Crystal record: YInNb2O8 (P2)

This crystal was modelled from InNbO4 (P2/c) by replacing 50% of the In by Y in an ordered pattern.

VASP relaxed the cell in r2SCAN, with PBE PAW potentials (O, Y_sv, Nb_sv, In_d), a 520 eV cutoff, Gaussian smearing of 0.02 eV. That geometry also served for the hybrid HSE06 (VASP). A copy was also relaxed with PBEsol (VASP) and the machine-learned potential PET-OMAD-S.

Computing times, on virtual CPUs of a shared Intel Xeon server
Method | k-points | One run
r2SCAN (VASP) | 5×5×5 | 4.2 min on 2 CPUs
PBEsol (VASP) | 5×5×5 | 4.4 min on 1 CPU
HSE06 (VASP) | 3×3×3 | 9.6 min on 8 CPUs
DD-r2SCANH (VASP) | 3×3×3 | 7.3 min on 16 CPUs
HSE06+BSE (VASP) | 5×5×5 | 20 min on 16 CPUs
PET-OMAD-S | n/a | under 1 s on 1 CPU
One run is the wall time to compute the 12-atom cell from scratch, at fixed geometry with those k-points, plus any analysis of its bands, orbitals and charges, which differs between methods. One run of DD-r2SCANH (VASP) leaves out the run for its permittivity. The time of a method with +BSE in its name includes its semilocal bands and screening, but not the run whose gap it borrows.

data_YInNb2O8
_symmetry_space_group_name_H-M 'P2'
_symmetry_Int_Tables_number 3
_cell_length_a 5.013
_cell_length_b 5.719
_cell_length_c 5.192
_cell_angle_alpha 90
_cell_angle_beta 92.76
_cell_angle_gamma 90
loop_
_atom_site_label
_atom_site_fract_x
_atom_site_fract_y
_atom_site_fract_z
O1 0.7557 0.1056 0.1449
O2 0.2441 0.8865 0.346
O3 0.2995 0.4076 0.2937
O4 0.7318 0.5917 0.209
Nb1 0.5 0.6865 0.5
Nb2 0.5 0.3124 0
Y1 0 0.2135 0.5
In1 0 0.8045 0

Y has 6 O at 2.19 to 2.39 Å; Nb has 6 O at 1.87 to 2.23 Å; In has 6 O at 2.15 to 2.26 Å.

Property | Method and value
Band gap (eV) | r2SCAN gives 3.76, HSE06 gives 4.81, PBEsol gives 3.23
Formation energy (eV/atom) | r2SCAN gives −3.017, PBEsol gives −2.804
Volume per atom (Å³) | r2SCAN gives 12.39, PBEsol gives 12.25, PET-OMAD-S gives 12.24
Mean static permittivity | PBEsol gives 25.3
Harmonic-mean electron mass (m_e) | r2SCAN gives 1.972, PBEsol gives 1.908
Harmonic-mean hole mass (m_e) | r2SCAN gives 1.84, PBEsol gives 1.77

In r2SCAN the valence edge is mainly O p; the conduction edge is mainly Nb d. Excitons were added by the Bethe-Salpeter equation (HSE06+BSE, in VASP), on PBEsol bands moved rigidly to the gap of HSE06. In tests, such excitons' binding energies lay up to 35% above those of published calculations. The ions are held still. In a polar crystal their screening weakens the real binding, at times severalfold if it is well under 1 eV. The equation's k-mesh and limited bands can put its refractive index 5% off, or 10% near the absorption edge. HSE06's gap is often 1 to 3 eV too narrow in a wide-gap crystal, and about 1 eV in a thin film, which puts the excitons too low by as much, and an index up to 15% too high. In HSE06+BSE, the lowest direct exciton's binding energy is 0.47 eV and the mean refractive index at 589 nm is 2.27. The binding energy counts from the smallest direct gap, and that exciton is dark or weak.

At 0 K, PBEsol finds it unstable against strain.